Ni2Cu3In5 (P3m1)

The starting structure is that of In (P6_3/mmc), with 3/10 of the In replaced by Cu and 1/5 of the In replaced by Ni in one ordered arrangement.

Method
We optimised the atoms and lattice with plane-wave PBEsol in VASP, keeping the symmetry. For comparison we relaxed it with the machine-learned potential PET-OMat-S.

Computing times, on virtual CPUs of a shared Intel Xeon server
Method | k-points | One run
PBEsol (VASP) | 12×12×2 | not given
r2SCAN (VASP) | 12×12×2 | not given
MGGAC (VASP) | 12×12×2 | not given
PET-OMat-S | n/a | under 1 s on 1 CPU
PBEsol+DMFT (w2dynamics) | 12×12×2 | 8.8 min on 16 CPUs
One run is the wall time to compute the 10-atom cell from scratch, at fixed geometry with those k-points, plus any analysis of its bands, orbitals and charges, which differs between methods. DMFT's k-points and times are for primitive cells, which can have fewer atoms, and one run covers its bands and all the iterations of its loop.

A machine-learned potential finds that this structure, once disturbed, distorts and gains at least 135 meV per atom. The properties listed below are for a state with no moment on Ni. The density of states is a broadened average over interpolated bands, and can be 20% or more from the value at the Fermi level itself.

Structure
The crystal is trigonal (P3m1). Its primitive cell in extended XYZ format, in Å:
10
Lattice="3.1071 0 0 -1.5536 2.6908 0 0 0 20.7902" pbc="T T T"
Ni 0 1.794 9.932
Ni 0 1.794 13.777
Cu 0 1.794 0.197
Cu 0 1.794 17.698
Cu 1.554 0.897 19.343
In 1.554 0.897 2.258
In 0 1.794 5.183
In 1.554 0.897 8.019
In 1.554 0.897 11.861
In 1.554 0.897 15.683

Properties
Method | Formation energy (eV/atom) | Volume per atom (Å³) | Density of states at E_F (states/eV per atom)
PBEsol | 0.154 | 17.38 | 0.52
PET-OMat-S | 0.147 | 18.36 | n/a

It has no band gap in PBEsol. Dynamical mean-field theory (PBEsol+DMFT in w2dynamics; U = 8.5 eV and J = 0.93 eV on Ni d) describes the paramagnet at 600 K. Such results depend on U and J. The paramagnet is a Fermi liquid. It has a mass enhancement of 1.2 and no large unscreened d moment.

Stability
At 0 K, PET-OMat-S finds a vibration that is very soft or unstable. In PBEsol it is unstable against its elements.